Relaxed structures: In4Al4As5Sb3

One point defect at a time was put into In4Al4As5Sb3: Al-on-As antisite (site 3 of 5); Sb-on-In antisite (site 3 of 4); Sb vacancy (next to 1 Al and 3 In). The perfect cell has 32 atoms. Its lattice was held, and the atoms relaxed.

A neutral Al-on-As antisite (site 3 of 5) in In4Al4As5Sb3 (Cm), 32-atom cell, relaxed in r2SCAN:
32
Lattice="-0.6531 -4.2834 7.3995 0.6531 -4.2834 -7.3995 14.0774 2.1417 0.0032" pbc="T T T"
Sb 14.698 -2.135 -7.309
Al 1.218 -4.297 -4.729
As 3.655 -4.292 -4.503
Al 11.922 -4.299 -3.848
In 8.545 -2.139 -3.183
As 11.135 -2.138 -2.776
Al 4.434 -4.291 -2.141
Sb 7.108 -4.217 -1.928
Sb 7.113 -0.066 -1.925
In 1.112 -6.436 -1.29
In 1.122 -2.131 -1.255
As 3.704 -6.428 -1.014
As 3.731 -2.138 -1.003
Al 11.443 -6.425 -0.351
Al 11.522 -2.142 -0.327
Sb 0.032 -4.291 0.097
In 7.778 -4.263 0.792
In 7.778 -0.022 0.791
Sb 10.56 -0.018 0.947
Sb 10.566 -4.266 0.953
In 4.054 -6.428 1.695
In 4.071 -2.139 1.686
Al 6.639 -6.428 1.876
As 6.727 -2.141 1.912
Al 0.596 -4.268 2.679
As 3.026 -4.274 2.904
As -0.311 -6.416 3.627
Al 11.301 -4.267 3.555
As 13.718 -0.008 3.615
In 7.691 -2.143 4.344
As 10.356 -2.145 4.592
Al 3.794 -4.275 5.264

A neutral Al-on-As antisite (site 3 of 5) in In4Al4As5Sb3 (Cm), 32-atom cell, relaxed in PBEsol (doubtful: it relaxed to a cell whose proportions differ from the given one's by over 8%):
32
Lattice="-0.648 -4.2738 7.3726 0.648 -4.2738 -7.3726 14.0238 2.1369 0.0081" pbc="T T T"
Sb 14.638 -2.125 -7.281
Al 1.202 -4.289 -4.71
As 3.636 -4.289 -4.484
Al 11.864 -4.294 -3.83
In 8.527 -2.131 -3.196
As 11.1 -2.132 -2.769
Al 4.423 -4.28 -2.126
Sb 7.09 -4.187 -1.923
Sb 7.095 -0.082 -1.92
In 1.124 -6.424 -1.294
In 1.124 -2.126 -1.246
As 3.708 -6.414 -0.99
As 3.725 -2.133 -0.987
Al 11.392 -6.408 -0.352
Al 11.474 -2.138 -0.322
Sb 0.035 -4.288 0.093
In 7.742 -4.265 0.793
In 7.748 -0.013 0.79
Sb 10.52 -0.016 0.946
Sb 10.52 -4.257 0.954
In 4.018 -6.416 1.708
In 4.065 -2.133 1.687
Al 6.595 -6.417 1.866
As 6.708 -2.135 1.903
Al 0.592 -4.258 2.67
As 3.019 -4.259 2.895
Al 11.256 -4.253 3.544
As -0.305 -6.4 3.619
As 13.662 -0.011 3.607
In 7.647 -2.136 4.336
As 10.302 -2.141 4.573
Al 3.789 -4.267 5.252

A neutral Sb-on-In antisite (site 3 of 4) in In4Al4As5Sb3 (Cm), 32-atom cell, relaxed in r2SCAN:
32
Lattice="-0.6531 -4.2834 7.3995 0.6531 -4.2834 -7.3995 14.0774 2.1417 0.0032" pbc="T T T"
Sb 0.656 -4.276 -7.318
Al 1.258 -4.28 -4.741
As 3.718 -4.279 -4.504
Al 11.956 -4.28 -3.868
In 8.437 -2.167 -3.054
As 11.074 -2.146 -2.822
Al 4.44 -4.279 -2.134
Sb 7.09 -4.285 -1.933
In 1.129 -6.423 -1.262
In 1.102 -2.149 -1.246
As 3.745 -6.418 -1.002
As 3.724 -2.148 -1
Al 11.486 -6.401 -0.369
Al 11.484 -2.167 -0.366
Sb -0.003 -4.296 0.092
In 7.758 -4.285 0.735
Sb 7.671 0.005 0.807
Sb 10.545 -4.285 0.943
Sb 10.631 0.001 0.914
In 4.045 -6.398 1.679
In 4.043 -2.161 1.681
As 6.69 -6.312 1.967
As 6.692 -2.25 1.957
Al 0.574 -4.284 2.673
As 3.019 -4.281 2.927
Al 11.298 -4.285 3.538
As -0.316 -6.431 3.626
As -0.315 -2.134 3.616
In 7.776 -2.127 4.343
As 10.42 -2.137 4.573
Al 3.767 -4.285 5.288
Sb 6.431 -4.291 5.4

A neutral Sb-on-In antisite (site 3 of 4) in In4Al4As5Sb3 (Cm), 32-atom cell, relaxed in PBEsol (doubtful: it relaxed to a cell whose proportions differ from the given one's by over 8%):
32
Lattice="-0.648 -4.2738 7.3726 0.648 -4.2738 -7.3726 14.0238 2.1369 0.0081" pbc="T T T"
Sb 14.657 -2.138 -7.249
As 7.381 -2.223 -5.414
Al 1.258 -4.264 -4.695
As 3.716 -4.267 -4.475
Al 11.907 -4.269 -3.826
In 8.435 -2.301 -2.999
As 11.047 -2.144 -2.781
Al 4.418 -4.273 -2.104
Sb 7.047 -4.286 -1.714
In 1.1 -6.42 -1.242
In 1.118 -2.134 -1.21
As 3.721 -6.413 -0.982
As 3.737 -2.132 -0.975
Al 11.412 -6.398 -0.31
Al 11.396 -2.146 -0.324
Sb 13.989 -2.142 0.089
Sb 7.593 0.001 0.415
Sb 10.464 0.001 0.945
In 7.692 -4.276 0.974
Sb 10.486 -4.271 0.984
In 4.085 -6.404 1.689
In 4.085 -2.135 1.699
As 6.738 -2.052 1.957
Al 0.57 -4.28 2.641
As 3.017 -4.274 2.865
As -0.298 -6.408 3.644
Al 11.264 -4.272 3.552
As -0.304 -2.136 3.602
In 7.8 -1.988 4.371
As 10.415 -2.125 4.601
Sb 6.358 -4.278 4.845
Al 3.732 -4.271 5.235

A neutral Sb vacancy (next to 1 Al and 3 In) in In4Al4As5Sb3 (Cm), 32-atom cell, relaxed in r2SCAN:
31
Lattice="-0.6531 -4.2834 7.3995 0.6531 -4.2834 -7.3995 14.0774 2.1417 0.0032" pbc="T T T"
Sb 0.666 -4.281 -7.295
Al 1.274 -4.272 -4.714
As 3.771 -4.277 -4.475
Al 11.953 -4.281 -3.841
In 8.31 -2.568 -2.974
As 11.014 -2.175 -2.788
Al 4.156 -4.28 -2.047
In 1.096 -2.143 -1.259
In 1.121 -6.422 -1.245
As 3.784 -6.452 -0.954
As 3.763 -2.11 -0.957
Al 11.451 -6.413 -0.324
Al 11.443 -2.153 -0.331
Sb -0.007 -4.285 0.093
In 7.608 -4.281 0.331
In 7.675 0.003 0.705
Sb 10.447 -4.283 0.923
Sb 10.519 0 0.957
In 4.226 -6.404 1.743
In 4.208 -2.161 1.742
As 6.841 -6.385 1.895
As 6.83 -2.176 1.889
Al 0.612 -4.293 2.668
As 3.079 -4.289 2.909
Al 11.183 -4.286 3.539
As 13.72 -4.283 3.622
As -0.282 -2.141 3.625
In 7.664 -1.735 4.416
As 10.371 -2.11 4.615
Al 3.927 -4.284 5.246
Sb 6.576 -4.288 5.36

A neutral Sb vacancy (next to 1 Al and 3 In) in In4Al4As5Sb3 (Cm), 32-atom cell, relaxed in PBEsol (doubtful: it relaxed to a cell whose proportions differ from the given one's by over 8%):
31
Lattice="-0.648 -4.2738 7.3726 0.648 -4.2738 -7.3726 14.0238 2.1369 0.0081" pbc="T T T"
Sb 0.669 -4.27 -7.265
Al 1.279 -4.261 -4.686
As 3.774 -4.266 -4.43
Al 11.905 -4.27 -3.828
In 8.273 -2.565 -2.968
As 10.96 -2.172 -2.781
Al 4.219 -4.269 -2
In 1.094 -2.141 -1.258
In 1.128 -6.404 -1.237
As 3.777 -6.446 -0.925
As 3.749 -2.096 -0.928
Al 11.406 -6.397 -0.314
Al 11.388 -2.149 -0.327
Sb 14.012 -2.138 0.096
In 7.54 -4.271 0.262
In 7.627 0.006 0.699
Sb 10.369 -4.273 0.909
Sb 10.466 0 0.956
In 4.214 -6.397 1.755
In 4.192 -2.15 1.753
As 6.826 -6.353 1.881
As 6.812 -2.186 1.872
Al 0.607 -4.284 2.659
As 3.07 -4.281 2.903
Al 11.123 -4.278 3.517
As 13.659 -4.274 3.611
As -0.275 -2.134 3.616
In 7.639 -1.74 4.391
As 10.33 -2.104 4.599
Al 3.914 -4.275 5.24
Sb 6.561 -4.282 5.327
